Relaxed structures: Li2CN2

Films of Li2CN2 with (100) faces were cut to different thicknesses. Each has the bulk's composition, and bare surfaces. The in-plane lattice was held at the bulk's, and all atoms relaxed.

Li2CN2 (I4/mmm), relaxed in PBE (VASP):
{"group": "I4/mmm", "cell": {"a": 3.7, "c": 8.725}, "sites": [["C", "2a", 0, 0, 0], ["Li", "4d", 0, 0.5, 0.25], ["N", "4e", 0, 0, 0.1418]]}

The (100) surface of Li2CN2 (I4/mmm), 3.7 Å film, relaxed in PBE (VASP):
10
Lattice="8.7247 0 0 0 3.7003 0 0 0 14.8529" pbc="T T F"
Li 2.405 0 6.597
Li 6.32 0 6.597
N 3.125 1.85 6.613
C 4.362 1.85 6.603
N 5.599 1.85 6.613
N 1.237 0 8.24
N 7.488 0 8.24
C 0 0 8.25
Li 1.958 1.85 8.256
Li 6.767 1.85 8.256

The (100) surface of Li2CN2 (I4/mmm), 5.6 Å film, relaxed in PBE (VASP):
15
Lattice="8.7247 0 0 0 3.7003 0 0 0 16.7058" pbc="T T F"
C 4.362 1.85 6.546
Li 2.382 0 6.594
Li 6.342 0 6.594
N 3.123 1.85 6.557
N 5.601 1.85 6.557
C 0 0 8.353
N 1.237 0 8.353
N 7.487 0 8.353
Li 2.156 1.85 8.353
Li 6.569 1.85 8.353
Li 2.382 0 10.112
Li 6.342 0 10.112
N 3.123 1.85 10.149
N 5.601 1.85 10.149
C 4.362 1.85 10.16

The (100) surface of Li2CN2 (I4/mmm), 7.4 Å film, relaxed in PBE (VASP):
20
Lattice="8.7247 0 0 0 3.7003 0 0 0 18.5587" pbc="T T F"
Li 2.377 0 6.593
Li 6.347 0 6.593
N 3.124 1.85 6.569
C 4.362 1.85 6.556
N 5.601 1.85 6.569
C 0 0 8.327
N 1.237 0 8.326
N 7.487 0 8.326
Li 2.166 1.85 8.363
Li 6.559 1.85 8.363
Li 2.196 0 10.196
Li 6.528 0 10.196
N 3.125 1.85 10.232
C 4.362 1.85 10.232
N 5.6 1.85 10.232
C 0 0 12.003
N 1.239 0 11.99
N 7.486 0 11.99
Li 1.985 1.85 11.966
Li 6.74 1.85 11.966
